Relaxed structures: CaAlF5

Shear strain was applied to CaAlF5 between [001] and [010]. The strain is the decrease of the right angle between them, in hundredths of a radian. Only the atoms relaxed in the strained cells.

CaAlF5 (C2/c), +1.5% shear strain between [001] and [010], relaxed in PBE (VASP):
{"group": "P-1", "cell": {"a": 5.436, "b": 5.469, "c": 7.44, "alpha": 69.54, "beta": 70.49, "gamma": 72.04}, "sites": [["Al", "1a", 0, 0, 0], ["Al", "1b", 0, 0, 0.5], ["Ca", "2i", 0.4585, 0.5415, 0.2495], ["F", "2i", 0.0572, 0.9413, 0.2505], ["F", "2i", 0.2055, 0.2386, 0.386], ["F", "2i", 0.2381, 0.2064, 0.8876], ["F", "2i", 0.2733, 0.7068, 0.9737], ["F", "2i", 0.2946, 0.727, 0.5264]]}

CaAlF5 (C2/c), +3% shear strain between [001] and [010], relaxed in PBE (VASP):
{"group": "P-1", "cell": {"a": 5.42, "b": 5.485, "c": 7.44, "alpha": 69.07, "beta": 70.97, "gamma": 72.04}, "sites": [["Al", "1a", 0, 0, 0], ["Al", "1b", 0, 0, 0.5], ["Ca", "2i", 0.4583, 0.5419, 0.249], ["F", "2i", 0.0566, 0.94, 0.2511], ["F", "2i", 0.2046, 0.2392, 0.3849], ["F", "2i", 0.2382, 0.2065, 0.8886], ["F", "2i", 0.273, 0.7074, 0.9736], ["F", "2i", 0.2956, 0.7276, 0.5265]]}

CaAlF5 (C2/c), +4.5% shear strain between [001] and [010], relaxed in PBE (VASP):
{"group": "P-1", "cell": {"a": 5.403, "b": 5.502, "c": 7.441, "alpha": 68.59, "beta": 71.44, "gamma": 72.04}, "sites": [["Al", "1a", 0, 0, 0], ["Al", "1b", 0, 0, 0.5], ["Ca", "2i", 0.4579, 0.5423, 0.2485], ["F", "2i", 0.0562, 0.9384, 0.2517], ["F", "2i", 0.2034, 0.24, 0.3837], ["F", "2i", 0.2386, 0.2063, 0.8896], ["F", "2i", 0.2726, 0.7079, 0.9735], ["F", "2i", 0.2966, 0.7284, 0.5267]]}
